Relaxed structures: SrCa2NSb

In SrCa2NSb, every Sb atom was replaced by P or As. Each began in the structure of SrCa2NSb, and the atoms and the lattice relaxed within its symmetry.

SrCa2NSb (P4/mmm), relaxed in HSE06 (our DFT code):
{"group": "P4/mmm", "cell": {"a": 4.885, "c": 5.138}, "sites": [["Ca", "2e", 0, 0.5, 0.5], ["N", "1b", 0, 0, 0.5], ["Sb", "1c", 0.5, 0.5, 0], ["Sr", "1a", 0, 0, 0]]}

SrCa2NSb (P4/mmm), relaxed in mBEEF (VASP):
{"group": "P4/mmm", "cell": {"a": 4.925, "c": 5.166}, "sites": [["Ca", "2e", 0, 0.5, 0.5], ["N", "1b", 0, 0, 0.5], ["Sb", "1c", 0.5, 0.5, 0], ["Sr", "1a", 0, 0, 0]]}

SrCa2NP (P4/mmm), unstable to distortion according to a learned potential, relaxed in HSE06 (our DFT code):
{"group": "P4/mmm", "cell": {"a": 4.726, "c": 5.024}, "sites": [["Ca", "2e", 0, 0.5, 0.5], ["N", "1b", 0, 0, 0.5], ["P", "1c", 0.5, 0.5, 0], ["Sr", "1a", 0, 0, 0]]}

SrCa2NP (P4/mmm), unstable to distortion according to a learned potential, relaxed in r2SCAN (our DFT code):
{"group": "P4/mmm", "cell": {"a": 4.727, "c": 5.028}, "sites": [["Ca", "2e", 0, 0.5, 0.5], ["N", "1b", 0, 0, 0.5], ["P", "1c", 0.5, 0.5, 0], ["Sr", "1a", 0, 0, 0]]}

SrCa2NP (P4/mmm), unstable to distortion according to a learned potential, relaxed in LDA (GPAW):
{"group": "P4/mmm", "cell": {"a": 4.643, "c": 4.941}, "sites": [["Ca", "2e", 0, 0.5, 0.5], ["N", "1b", 0, 0, 0.5], ["P", "1c", 0.5, 0.5, 0], ["Sr", "1a", 0, 0, 0]]}

SrCa2NP (P4/mmm), unstable to distortion according to a learned potential, relaxed in mBEEF (VASP):
{"group": "P4/mmm", "cell": {"a": 4.764, "c": 5.032}, "sites": [["Ca", "2e", 0, 0.5, 0.5], ["N", "1b", 0, 0, 0.5], ["P", "1c", 0.5, 0.5, 0], ["Sr", "1a", 0, 0, 0]]}

SrCa2NAs (P4/mmm), unstable to distortion according to a learned potential, relaxed in PBEsol (our DFT code):
{"group": "P4/mmm", "cell": {"a": 4.73, "c": 5.019}, "sites": [["As", "1c", 0.5, 0.5, 0], ["Ca", "2e", 0, 0.5, 0.5], ["N", "1b", 0, 0, 0.5], ["Sr", "1a", 0, 0, 0]]}

SrCa2NAs (P4/mmm), unstable to distortion according to a learned potential, relaxed in r2SCAN (our DFT code):
{"group": "P4/mmm", "cell": {"a": 4.768, "c": 5.061}, "sites": [["As", "1c", 0.5, 0.5, 0], ["Ca", "2e", 0, 0.5, 0.5], ["N", "1b", 0, 0, 0.5], ["Sr", "1a", 0, 0, 0]]}

SrCa2NAs (P4/mmm), unstable to distortion according to a learned potential, relaxed in LDA (GPAW):
{"group": "P4/mmm", "cell": {"a": 4.683, "c": 4.972}, "sites": [["As", "1c", 0.5, 0.5, 0], ["Ca", "2e", 0, 0.5, 0.5], ["N", "1b", 0, 0, 0.5], ["Sr", "1a", 0, 0, 0]]}

SrCa2NAs (P4/mmm), unstable to distortion according to a learned potential, relaxed in mBEEF (VASP):
{"group": "P4/mmm", "cell": {"a": 4.81, "c": 5.074}, "sites": [["As", "1c", 0.5, 0.5, 0], ["Ca", "2e", 0, 0.5, 0.5], ["N", "1b", 0, 0, 0.5], ["Sr", "1a", 0, 0, 0]]}

SrCa2NAs (P4/mmm), held on the lattice of SrCa2NSb, relaxed in HSE06 (our DFT code):
{"group": "P4/mmm", "cell": {"a": 4.885, "c": 5.138}, "sites": [["As", "1c", 0.5, 0.5, 0], ["Ca", "2e", 0, 0.5, 0.5], ["N", "1b", 0, 0, 0.5], ["Sr", "1a", 0, 0, 0]]}

SrCa2NAs (P4/mmm), held on the lattice of SrCa2NSb, relaxed in PBEsol (our DFT code):
{"group": "P4/mmm", "cell": {"a": 4.839, "c": 5.093}, "sites": [["As", "1c", 0.5, 0.5, 0], ["Ca", "2e", 0, 0.5, 0.5], ["N", "1b", 0, 0, 0.5], ["Sr", "1a", 0, 0, 0]]}

SrCa2NAs (P4/mmm), held on the lattice of SrCa2NSb, relaxed in r2SCAN (our DFT code):
{"group": "P4/mmm", "cell": {"a": 4.886, "c": 5.142}, "sites": [["As", "1c", 0.5, 0.5, 0], ["Ca", "2e", 0, 0.5, 0.5], ["N", "1b", 0, 0, 0.5], ["Sr", "1a", 0, 0, 0]]}

SrCa2NAs (P4/mmm), held on the lattice of SrCa2NSb, relaxed in LDA (GPAW):
{"group": "P4/mmm", "cell": {"a": 4.787, "c": 5.041}, "sites": [["As", "1c", 0.5, 0.5, 0], ["Ca", "2e", 0, 0.5, 0.5], ["N", "1b", 0, 0, 0.5], ["Sr", "1a", 0, 0, 0]]}

SrCa2NAs (P4/mmm), held on the lattice of SrCa2NSb, relaxed in mBEEF (VASP):
{"group": "P4/mmm", "cell": {"a": 4.925, "c": 5.166}, "sites": [["As", "1c", 0.5, 0.5, 0], ["Ca", "2e", 0, 0.5, 0.5], ["N", "1b", 0, 0, 0.5], ["Sr", "1a", 0, 0, 0]]}
